Relaxed structures: MgSiF6

In MgSiF6, every Mg atom was replaced by Mn, Ni, Zn or Cd. Each began in the structure of MgSiF6, and the atoms and the lattice relaxed within its symmetry.

ZnSiF6 (P4/mmm), unstable to distortion according to a learned potential, relaxed in rev-vdW-DF2 (VASP):
{"group": "P4/mmm", "cell": {"a": 3.741, "c": 8.367}, "sites": [["F", "2e", 0, 0.5, 0.5], ["F", "2f", 0, 0.5, 0], ["F", "2g", 0, 0, 0.3099], ["Si", "1b", 0, 0, 0.5], ["Zn", "1a", 0, 0, 0]]}

MnSiF6 (P4/mmm), held on the lattice of MgSiF6, spin-polarized, relaxed in rev-vdW-DF2 (VASP):
{"group": "P4/mmm", "cell": {"a": 3.697, "c": 7.85}, "sites": [["F", "2e", 0, 0.5, 0.5], ["F", "2f", 0, 0.5, 0], ["F", "2g", 0, 0, 0.2905], ["Mn", "1a", 0, 0, 0], ["Si", "1b", 0, 0, 0.5]]}
